Relaxed structures from a DFT study of C on Hf's site in HfO2 (P42/nmc)

They can include metastable forms and reference structures, such as a clean host or a free molecule. Learned potentials proposed many of the starting structures, and made any amorphous part.

A periodic cell (CHf19O40, charge -2), relaxed in DD-RSH-CAM:
60
Lattice="3.5764 7.1528 -5.2019 3.5764 7.1528 5.2019 7.1528 -3.5764 -5.2019" pbc="T T T"
O 10.003 2.745 -8.036
O 8.192 4.543 -7.516
Hf 6.423 4.456 -6.573
Hf 9.862 4.594 -6.338
O 9.568 2.727 -5.558
O 6.355 2.723 -5.548
O 6.111 6.144 -5.467
O 13.517 9.761 -5.487
O 9.763 6.441 -5.392
O 11.635 8.119 -4.959
O 7.997 0.919 -4.926
O 8.096 4.598 -4.89
O 7.729 8.077 -4.911
O 4.532 7.959 -4.629
Hf 4.517 6.019 -4.024
Hf 11.53 6.309 -3.953
Hf 8.106 -0.87 -3.92
Hf 4.497 2.529 -3.859
Hf 8.097 2.741 -3.933
Hf 8.197 9.825 -3.891
Hf 11.822 9.829 -3.86
Hf 8.018 6.405 -3.785
O 6.369 10.174 -3.106
O 10.007 10.135 -3.004
O 6.294 -0.842 -2.851
O 9.857 2.544 -2.916
O 6.279 2.639 -2.937
O 6.233 5.996 -2.898
O 9.849 6.072 -2.802
O 8.449 8.143 -2.588
O 8.057 0.926 -2.362
O 4.388 4.314 -2.374
O 11.636 8.054 -2.398
O 4.492 0.978 -2.275
O 8.035 4.31 -2.255
O 8.19 11.711 -2.344
O 4.622 8.507 -1.952
Hf 6.329 11.607 -1.462
Hf 6.325 0.959 -1.395
C 5.802 8.595 -1.365
Hf 2.686 0.838 -1.273
Hf 9.816 4.406 -1.289
Hf 6.179 4.528 -1.32
Hf 2.661 4.528 -1.239
Hf 9.873 7.983 -1.2
O 5.823 9.674 -0.587
O 2.372 2.68 -0.497
O 6.095 2.691 -0.328
O 9.971 6.17 -0.262
O 6.277 6.005 0.003
O 4.266 4.498 0.22
O 7.801 11.366 0.209
O 8.248 4.402 0.292
O 8.325 7.983 0.309
O 4.078 7.995 0.517
Hf 8.093 6.198 1.265
Hf 4.632 6.24 1.39
O 6.176 9.571 2.073
O 6.415 6.316 2.429
O 4.468 7.757 3.053

A periodic cell (CHf19O40, charge -3, net moment 1 μB), relaxed in DD-RSH-CAM:
60
Lattice="3.5764 7.1528 -5.2019 3.5764 7.1528 5.2019 7.1528 -3.5764 -5.2019" pbc="T T T"
O 10.063 2.781 -8.009
O 8.233 4.525 -7.546
Hf 6.454 4.421 -6.578
Hf 9.947 4.57 -6.374
O 6.449 2.665 -5.635
O 9.506 2.726 -5.581
O 6.061 6.119 -5.512
O 9.715 6.403 -5.409
O 13.491 9.667 -5.449
O 7.996 0.855 -4.888
O 8.023 4.59 -4.891
O 7.683 8.022 -4.859
O 11.322 8.23 -4.853
O 4.493 7.913 -4.664
Hf 8.099 2.709 -3.951
Hf 4.535 5.97 -4.044
Hf 11.528 6.362 -3.984
Hf 8.114 -0.96 -3.877
Hf 8.194 9.811 -3.922
Hf 4.467 2.5 -3.829
Hf 8.068 6.357 -3.771
Hf 11.853 9.847 -3.781
O 6.369 10.242 -3.159
O 10.003 10.216 -3.085
O 6.271 2.691 -2.983
O 9.884 2.6 -2.92
O 6.241 6.003 -2.918
O 6.292 -0.783 -2.843
O 9.869 6.072 -2.759
O 8.523 8.164 -2.603
O 4.373 4.323 -2.406
O 11.664 8.074 -2.367
O 8.229 11.748 -2.375
O 8.071 1.046 -2.318
O 8.05 4.334 -2.274
O 4.496 1.062 -2.222
O 4.647 8.542 -2.002
Hf 6.388 11.573 -1.521
Hf 6.348 0.955 -1.364
Hf 6.186 4.516 -1.368
Hf 2.708 0.819 -1.262
Hf 9.833 4.325 -1.294
Hf 2.68 4.514 -1.2
Hf 9.893 7.91 -1.179
C 5.841 8.635 -1.203
O 2.405 2.66 -0.476
O 5.615 9.918 -0.523
O 5.9 2.723 -0.424
O 9.939 6.097 -0.236
O 6.321 5.936 0.01
O 4.231 4.563 0.226
O 7.894 11.31 0.165
O 8.246 4.329 0.254
O 8.375 7.962 0.349
O 4.022 8.009 0.536
Hf 8.123 6.13 1.217
Hf 4.684 6.271 1.391
O 6.15 9.588 2.089
O 6.481 6.352 2.418
O 4.491 7.731 3.061

A periodic cell (CHf19O40, charge +1, net moment 1 μB), relaxed in DD-RSH-CAM:
60
Lattice="3.5764 7.1528 -5.2019 3.5764 7.1528 5.2019 7.1528 -3.5764 -5.2019" pbc="T T T"
O 9.879 2.86 -8.062
O 7.889 4.459 -7.594
Hf 9.629 4.507 -6.574
Hf 6.197 4.422 -6.483
O 9.978 2.776 -5.468
O 6.144 6.186 -5.48
O 13.539 9.762 -5.516
O 6.351 2.725 -5.415
O 9.997 6.218 -5.425
O 8.099 0.972 -4.965
O 8.114 4.512 -4.995
O 8.013 7.981 -4.964
O 11.689 8.076 -4.923
O 4.502 7.988 -4.691
Hf 4.42 6.046 -4.029
Hf 8.04 9.783 -3.967
Hf 8.047 -0.837 -3.943
Hf 8.074 2.724 -3.89
Hf 7.915 6.235 -3.852
Hf 11.597 9.843 -3.889
Hf 4.564 2.574 -3.82
Hf 11.528 6.412 -3.708
O 6.296 10.142 -3.062
O 2.7 2.557 -3.002
O 6.252 -1.078 -2.868
O 9.858 2.57 -2.886
O 6.171 6.009 -2.929
O 9.7 6.573 -2.853
O 6.316 2.755 -2.83
O 9.802 9.715 -2.838
O 8.155 11.695 -2.477
O 7.969 0.868 -2.355
O 4.391 4.417 -2.422
O 8.13 4.5 -2.352
O 7.974 8.073 -2.407
O 4.549 0.914 -2.304
O 11.694 8.055 -2.334
O 4.666 8.318 -1.825
Hf 6.278 11.618 -1.505
Hf 2.663 0.882 -1.367
Hf 6.227 4.514 -1.381
Hf 6.292 0.874 -1.211
Hf 9.828 4.426 -1.181
Hf 2.713 4.51 -1.238
Hf 9.822 8.06 -1.225
C 5.176 8.66 -0.735
O 5.95 9.629 -0.553
O 2.617 2.661 -0.372
O 10.014 6.255 -0.288
O 6.291 2.693 -0.223
O 6.292 6.016 -0.065
O 7.882 11.381 0.11
O 4.395 4.398 0.157
O 8.243 4.436 0.284
O 8.283 8.028 0.296
O 4.74 8.117 0.356
Hf 4.561 6.118 1.225
Hf 7.979 6.265 1.256
O 6.249 6.461 2.363
O 4.364 8.212 2.923

A periodic cell (CHf19O40, charge +4, net moment 2 μB), relaxed in DD-RSH-CAM:
60
Lattice="3.5764 7.1528 -5.2019 3.5764 7.1528 5.2019 7.1528 -3.5764 -5.2019" pbc="T T T"
O 9.905 2.835 -8.004
O 9.862 6.06 -7.881
O 7.896 4.401 -7.671
Hf 6.198 4.282 -6.504
Hf 9.605 4.388 -6.542
Hf 9.873 7.902 -6.294
O 6.189 6.129 -5.62
O 6.346 2.638 -5.363
O 13.347 9.866 -5.4
O 6.412 -1.027 -5.28
O 9.882 2.702 -5.335
O 9.901 6.092 -5.255
O 8.036 4.396 -5.096
O 8.091 0.826 -4.931
O 11.573 8.04 -4.839
O 4.728 7.991 -4.685
O 8.075 7.983 -4.745
Hf 4.441 6.051 -4.063
Hf 7.982 6.104 -3.985
Hf 11.541 9.894 -3.964
Hf 8.035 2.632 -3.888
Hf 8.086 -0.93 -3.783
Hf 4.489 2.553 -3.818
Hf 11.485 6.379 -3.651
O 2.644 2.408 -3.006
O 6.189 5.894 -3.013
O 6.375 10.145 -3.035
O 9.78 2.537 -2.772
O 6.262 2.729 -2.812
O 9.725 9.633 -2.791
O 9.645 6.471 -2.649
O 4.357 4.346 -2.505
O 8.121 4.4 -2.492
O 8.151 11.741 -2.493
O 7.948 0.833 -2.303
O 11.733 7.982 -2.286
O 4.564 0.822 -2.204
O 7.618 7.891 -2.055
O 4.627 8.377 -1.856
Hf 6.242 4.325 -1.532
Hf 6.273 11.609 -1.468
Hf 2.66 0.874 -1.356
Hf 2.77 4.559 -1.275
O 6.919 7.32 -1.29
Hf 9.712 4.473 -1.234
Hf 10.012 7.96 -1.076
C 5.107 8.689 -0.74
O 5.838 9.676 -0.503
O 2.953 2.73 -0.42
O 6.281 2.642 -0.24
O 7.835 4.63 0.112
O 4.758 4.701 0.064
O 7.85 11.377 0.07
O 4.72 8.032 0.289
O 8.348 7.977 0.382
Hf 4.521 2.822 1.098
Hf 4.395 6.238 1.433
Hf 8.175 6.269 1.419
O 6.278 6.519 2.065
O 4.305 8.058 2.913

A periodic cell (CHf19O40, charge -3, net moment 1 μB), relaxed in DD-RSH-CAM:
60
Lattice="3.5764 7.1528 -5.2019 3.5764 7.1528 5.2019 7.1528 -3.5764 -5.2019" pbc="T T T"
O 9.91 2.797 -8.016
O 8.127 4.91 -7.216
Hf 9.994 4.609 -6.507
Hf 6.372 4.467 -6.402
O 9.474 2.854 -5.557
O 6.239 2.658 -5.51
O 6.1 6.314 -5.469
O 13.523 9.682 -5.516
O 9.676 6.336 -5.366
O 4.394 4.284 -5.066
O 11.889 7.797 -5.087
O 7.783 8.237 -5.03
O 7.994 0.985 -4.948
O 7.759 4.588 -4.636
O 4.398 7.972 -4.62
Hf 8.138 -0.838 -3.973
Hf 4.471 2.504 -3.991
Hf 4.458 6.036 -4.013
Hf 11.713 9.581 -4.025
Hf 7.928 6.529 -3.904
Hf 8.062 2.755 -3.831
Hf 11.362 6.201 -3.79
Hf 8.347 9.878 -3.834
O 6.414 10.273 -3.273
O 9.912 2.518 -2.976
O 6.174 2.679 -2.885
O 6.197 6.018 -2.884
O 10.144 10.183 -2.862
O 6.38 -0.861 -2.823
O 9.605 6.094 -2.733
O 8.299 8.244 -2.557
O 4.259 4.349 -2.467
O 8.028 1 -2.366
O 11.601 7.971 -2.443
O 8.245 11.687 -2.419
O 4.527 0.912 -2.324
O 8.015 4.108 -2.02
O 4.8 8.658 -2
Hf 6.331 11.562 -1.541
Hf 2.68 0.935 -1.405
Hf 6.081 4.477 -1.425
Hf 6.295 0.905 -1.329
Hf 2.575 4.64 -1.231
Hf 9.791 7.971 -1.208
C 5.907 8.434 -1.225
Hf 9.796 4.417 -1.135
O 6.39 9.548 -0.802
O 2.261 2.731 -0.62
O 10.024 6.217 -0.251
O 6.35 2.713 -0.24
O 4.275 4.5 0.09
O 6.396 5.767 0.063
O 8.328 7.89 0.318
O 4.122 7.996 0.408
O 8.503 4.353 0.595
Hf 4.624 6.22 1.293
Hf 8.061 6.152 1.391
O 6.176 9.477 1.939
O 6.283 6.463 2.384
O 4.369 8.01 2.985

A periodic cell (CHf19O40, charge -4), relaxed in DD-RSH-CAM:
60
Lattice="3.5764 7.1528 -5.2019 3.5764 7.1528 5.2019 7.1528 -3.5764 -5.2019" pbc="T T T"
O 9.847 2.612 -8.092
O 8.185 4.747 -7.322
Hf 10.017 4.446 -6.557
Hf 6.39 4.44 -6.375
O 9.465 2.705 -5.608
O 6.242 2.601 -5.547
O 9.654 6.229 -5.506
O 13.321 9.569 -5.513
O 6.372 6.287 -5.361
O 7.961 8.193 -5.046
O 4.667 4.459 -4.897
O 7.973 0.842 -4.83
O 11.213 7.965 -4.825
O 7.821 4.47 -4.686
Hf 8.083 -1.093 -4.054
Hf 4.477 2.522 -4.051
Hf 8.071 6.42 -3.961
Hf 11.704 9.683 -3.954
Hf 11.504 6.081 -3.948
Hf 8.068 2.646 -3.842
Hf 4.62 6.171 -3.766
Hf 8.247 9.886 -3.826
O 2.637 3.096 -3.203
O 6.304 10.098 -3.165
O 6.377 -0.692 -2.894
O 9.963 2.622 -2.919
O 6.171 2.657 -2.904
O 9.768 5.987 -2.87
O 10.045 10.262 -2.949
O 6.416 6.084 -2.815
O 4.409 8.013 -2.618
O 8.413 8.158 -2.606
O 4.372 0.997 -2.396
O 11.502 8.128 -2.312
O 8.178 11.623 -2.345
O 8.046 1.183 -2.212
O 4.468 4.612 -2.247
O 8.071 4.124 -2.099
Hf 6.339 11.514 -1.516
Hf 6.258 0.942 -1.356
Hf 2.689 0.79 -1.274
Hf 9.894 4.268 -1.289
Hf 2.599 4.5 -1.349
Hf 6.252 4.516 -1.341
Hf 9.833 7.889 -1.192
O 5.276 9.807 -0.808
O 2.356 2.634 -0.564
O 10.106 6.078 -0.365
O 6.221 2.772 -0.256
C 6.368 9.478 -0.289
O 0.903 0.639 0.124
O 6.363 5.93 0.067
O 4.216 4.473 0.256
O 4.147 7.849 0.298
O 8.387 7.829 0.323
O 8.458 4.406 0.462
Hf 4.65 6.176 1.319
Hf 8.061 6.146 1.415
O 6.304 6.255 2.515
O 4.581 8.06 2.765

A periodic cell (CHf19O40, charge +4, net moment 2 μB), relaxed in HSE06:
60
Lattice="3.5764 7.1528 -5.2019 3.5764 7.1528 5.2019 7.1528 -3.5764 -5.2019" pbc="T T T"
O 9.91 2.839 -8.003
O 9.862 6.063 -7.883
O 7.895 4.401 -7.676
Hf 6.198 4.276 -6.504
Hf 9.609 4.388 -6.544
Hf 9.873 7.903 -6.298
O 6.188 6.126 -5.625
O 6.342 2.639 -5.354
O 13.342 9.868 -5.396
O 6.415 -1.029 -5.277
O 9.881 2.705 -5.326
O 9.908 6.091 -5.252
O 8.034 4.394 -5.101
O 8.097 0.825 -4.935
O 11.584 8.034 -4.847
O 4.736 7.988 -4.689
O 8.073 7.986 -4.74
Hf 4.437 6.047 -4.068
Hf 7.982 6.105 -3.99
Hf 11.544 9.893 -3.962
Hf 8.032 2.63 -3.884
Hf 8.091 -0.934 -3.785
Hf 4.491 2.552 -3.814
Hf 11.482 6.374 -3.648
O 2.643 2.408 -3.007
O 6.184 5.904 -3.018
O 6.381 10.131 -3.029
O 9.78 2.539 -2.765
O 6.262 2.727 -2.805
O 9.719 9.618 -2.783
O 9.636 6.479 -2.647
O 4.353 4.351 -2.506
O 8.124 4.405 -2.499
O 8.152 11.738 -2.497
O 7.948 0.829 -2.309
O 11.737 7.997 -2.295
O 4.564 0.826 -2.203
O 7.588 7.882 -2.043
O 4.636 8.37 -1.868
Hf 6.245 4.341 -1.53
Hf 6.273 11.603 -1.463
Hf 2.659 0.876 -1.352
Hf 2.769 4.565 -1.272
O 6.894 7.298 -1.272
Hf 9.709 4.472 -1.234
Hf 10.009 7.963 -1.081
C 5.118 8.681 -0.742
O 5.853 9.673 -0.504
O 2.953 2.735 -0.419
O 6.288 2.644 -0.236
O 7.829 4.637 0.108
O 4.767 4.712 0.061
O 7.848 11.373 0.067
O 4.724 8.022 0.29
O 8.343 7.979 0.374
Hf 4.525 2.829 1.099
Hf 4.392 6.244 1.433
Hf 8.172 6.273 1.416
O 6.277 6.527 2.061
O 4.303 8.059 2.916
